Relaxed structures: Ag3CuAl8

Biaxial strain was applied to Ag3CuAl8 in the (001) plane. Positive strain is tensile. Indices refer to the conventional cell of the ordered crystal (C222). On the tetragonal axes of the simpler crystal in which Cu and Ag aren't told apart, (001) is of the type {110}. The atoms and the rest of the lattice relaxed, so that the only stress is the imposed one.

Ag3CuAl8 (C222), unstable to distortion according to a learned potential, relaxed in r2SCAN (VASP):
{"group": "C222", "cell": {"a": 5.134, "b": 8.669, "c": 8.964}, "sites": [["Ag", "2a", 0, 0, 0], ["Ag", "2b", 0, 0.5, 0], ["Ag", "2c", 0, 0.5, 0.5], ["Al", "4k", 0.25, 0.25, 0.1129], ["Al", "4k", 0.25, 0.25, 0.4103], ["Al", "8l", 0.2337, 0.0954, 0.7432], ["Cu", "2d", 0, 0, 0.5]]}

Ag3CuAl8 (C222), unstable to distortion according to a learned potential, relaxed in PBE (GPAW):
{"group": "C222", "cell": {"a": 5.203, "b": 8.799, "c": 9.008}, "sites": [["Ag", "2a", 0, 0, 0], ["Ag", "2b", 0, 0.5, 0], ["Ag", "2c", 0, 0.5, 0.5], ["Al", "4k", 0.25, 0.25, 0.11], ["Al", "4k", 0.25, 0.25, 0.4083], ["Al", "8l", 0.2318, 0.0974, 0.7434], ["Cu", "2d", 0, 0, 0.5]]}

Ag3CuAl8 (C222), -1.6% biaxial strain in the (001) plane, relaxed in r2SCAN (VASP):
{"group": "C222", "cell": {"a": 5.051, "b": 8.53, "c": 9.083}, "sites": [["Ag", "2a", 0, 0, 0], ["Ag", "2b", 0, 0.5, 0], ["Ag", "2c", 0, 0.5, 0.5], ["Al", "4k", 0.25, 0.25, 0.1168], ["Al", "4k", 0.25, 0.25, 0.4077], ["Al", "8l", 0.2382, 0.0932, 0.7434], ["Cu", "2d", 0, 0, 0.5]]}

Ag3CuAl8 (C222), -1.6% biaxial strain in the (001) plane, relaxed in PBE (GPAW):
{"group": "C222", "cell": {"a": 5.121, "b": 8.656, "c": 9.138}, "sites": [["Ag", "2a", 0, 0, 0], ["Ag", "2b", 0, 0.5, 0], ["Ag", "2c", 0, 0.5, 0.5], ["Al", "4k", 0.25, 0.25, 0.1139], ["Al", "4k", 0.25, 0.25, 0.4058], ["Al", "8l", 0.2367, 0.0951, 0.7438], ["Cu", "2d", 0, 0, 0.5]]}

Ag3CuAl8 (C222), -0.8% biaxial strain in the (001) plane, relaxed in r2SCAN (VASP):
{"group": "C222", "cell": {"a": 5.092, "b": 8.6, "c": 9.027}, "sites": [["Ag", "2a", 0, 0, 0], ["Ag", "2b", 0, 0.5, 0], ["Ag", "2c", 0, 0.5, 0.5], ["Al", "4k", 0.25, 0.25, 0.1148], ["Al", "4k", 0.25, 0.25, 0.4088], ["Al", "8l", 0.2364, 0.0943, 0.7434], ["Cu", "2d", 0, 0, 0.5]]}

Ag3CuAl8 (C222), -0.8% biaxial strain in the (001) plane, relaxed in PBE (GPAW):
{"group": "C222", "cell": {"a": 5.163, "b": 8.726, "c": 9.08}, "sites": [["Ag", "2a", 0, 0, 0], ["Ag", "2b", 0, 0.5, 0], ["Ag", "2c", 0, 0.5, 0.5], ["Al", "4k", 0.25, 0.25, 0.1119], ["Al", "4k", 0.25, 0.25, 0.4069], ["Al", "8l", 0.2348, 0.0961, 0.7437], ["Cu", "2d", 0, 0, 0.5]]}

Ag3CuAl8 (C222), +0.8% biaxial strain in the (001) plane, relaxed in r2SCAN (VASP):
{"group": "C222", "cell": {"a": 5.174, "b": 8.739, "c": 8.892}, "sites": [["Ag", "2a", 0, 0, 0], ["Ag", "2b", 0, 0.5, 0], ["Ag", "2c", 0, 0.5, 0.5], ["Al", "4k", 0.25, 0.25, 0.1108], ["Al", "4k", 0.25, 0.25, 0.4117], ["Al", "8l", 0.2306, 0.0969, 0.7428], ["Cu", "2d", 0, 0, 0.5]]}

Ag3CuAl8 (C222), +0.8% biaxial strain in the (001) plane, relaxed in PBE (GPAW):
{"group": "C222", "cell": {"a": 5.246, "b": 8.867, "c": 8.94}, "sites": [["Ag", "2a", 0, 0, 0], ["Ag", "2b", 0, 0.5, 0], ["Ag", "2c", 0, 0.5, 0.5], ["Al", "4k", 0.25, 0.25, 0.1082], ["Al", "4k", 0.25, 0.25, 0.4095], ["Al", "8l", 0.229, 0.0987, 0.743], ["Cu", "2d", 0, 0, 0.5]]}

Ag3CuAl8 (C222), +1.6% biaxial strain in the (001) plane, relaxed in r2SCAN (VASP):
{"group": "C222", "cell": {"a": 5.215, "b": 8.808, "c": 8.815}, "sites": [["Ag", "2a", 0, 0, 0], ["Ag", "2b", 0, 0.5, 0], ["Ag", "2c", 0, 0.5, 0.5], ["Al", "4k", 0.25, 0.25, 0.1092], ["Al", "4k", 0.25, 0.25, 0.4137], ["Al", "8l", 0.2272, 0.0984, 0.7423], ["Cu", "2d", 0, 0, 0.5]]}

Ag3CuAl8 (C222), +1.6% biaxial strain in the (001) plane, relaxed in PBE (GPAW):
{"group": "C222", "cell": {"a": 5.288, "b": 8.937, "c": 8.86}, "sites": [["Ag", "2a", 0, 0, 0], ["Ag", "2b", 0, 0.5, 0], ["Ag", "2c", 0, 0.5, 0.5], ["Al", "4k", 0.25, 0.25, 0.1075], ["Al", "4k", 0.25, 0.25, 0.4119], ["Al", "8l", 0.2268, 0.1, 0.7426], ["Cu", "2d", 0, 0, 0.5]]}

Ag3CuAl8 (C222), +1.6% biaxial strain in the (001) plane, other dimensions held, relaxed in r2SCAN (VASP):
{"group": "C222", "cell": {"a": 5.215, "b": 8.808, "c": 8.964}, "sites": [["Ag", "2a", 0, 0, 0], ["Ag", "2b", 0, 0.5, 0], ["Ag", "2c", 0, 0.5, 0.5], ["Al", "4k", 0.25, 0.25, 0.1109], ["Al", "4k", 0.25, 0.25, 0.4119], ["Al", "8l", 0.229, 0.097, 0.7425], ["Cu", "2d", 0, 0, 0.5]]}

Ag3CuAl8 (C222), +1.6% biaxial strain in the (001) plane, other dimensions held, relaxed in PBE (GPAW):
{"group": "C222", "cell": {"a": 5.288, "b": 8.937, "c": 9.008}, "sites": [["Ag", "2a", 0, 0, 0], ["Ag", "2b", 0, 0.5, 0], ["Ag", "2c", 0, 0.5, 0.5], ["Al", "4k", 0.25, 0.25, 0.1081], ["Al", "4k", 0.25, 0.25, 0.4094], ["Al", "8l", 0.2278, 0.0989, 0.7428], ["Cu", "2d", 0, 0, 0.5]]}
